Tetragonal Ti2HfC3 from first principles

This crystal was derived from Ti2VC3 (I4/mmm; itself made from TiC by substitution) by replacing V by Hf.

VASP relaxed the cell in PBEsol, with PBE PAW potentials (C, Ti_sv, Hf_pv), a 520 eV cutoff, Gaussian smearing of 0.1 eV. A copy was also relaxed with the machine-learned potential MACE-MPA-0.

Computing times, on virtual CPUs of a shared server
Method | k-points | One run
PBEsol (VASP) | 12×12×12 | 1.9 min on 1 CPU
SCAN (VASP) | 12×12×12 | 3.6 min on 2 CPUs
MACE-MPA-0 | n/a | under 1 s on 1 CPU
One run is the wall time to compute the 6-atom cell from scratch, at fixed geometry with those k-points, plus any analysis of its bands, orbitals and charges, which differs between methods.

The formation energy's elemental references include diamond-cubic C. The plasma energy is the unscreened one, from the bands' slopes on the Fermi surface, which was sampled on a fine grid of its own, and not on the k-mesh. It is not the plasmon's energy, which is shifted by transitions between bands. Among metals that have been measured, Drude fits to optical data mostly come within 10% of such values for simple and noble metals. They are up to about 40% lower for transition metals and their compounds, and lower still for strongly correlated ones. The mean over directions is a root mean square. Spin-orbit coupling can matter with Hf: in tests on metals with 5d elements, it lowered the plasma energy by 5% typically and 17% at most. The product ρλ of resistivity and mean free path follows from the Fermi surface alone, which was sampled on a fine grid of its own, and not on the k-mesh. It assumes one mean free path λ for all electrons, and gives neither ρ nor λ by itself. The smaller it is, the less resistivity a thin film's or wire's surfaces add. As a guide to real films it is rough: among metals that have been measured, fits to resistivity against thickness match it for some, and are larger for most, at times tenfold. The mean over directions is a harmonic one. Spin-orbit coupling can matter with Hf: in tests on W and Pt, it raised ρλ by 10 to 25%.

Tetragonal, I4/mmm (No. 139), with a = 3.129 Å, c = 13.193 Å
C 4e (0, 0, 0.1711), 2b (0, 0, 1/2)
Ti 4e (0, 0, 0.3303)
Hf 2a (0, 0, 0)

Formation energy (eV/atom): PBEsol gives −0.901, MACE-MPA-0 gives −0.877
Volume per atom (Å³): PBEsol gives 10.76, MACE-MPA-0 gives 11.12
Drude plasma energy (mean over directions), in eV: PBEsol gives 2.92
Resistivity times mean free path, ρλ (mean over directions), in 10⁻¹⁶ Ω m²: PBEsol gives 32.1

It has no band gap in PBEsol, and the states at the Fermi level are mainly C p and Ti d.

At 0 K, PBEsol finds no imaginary vibration at the zone centre.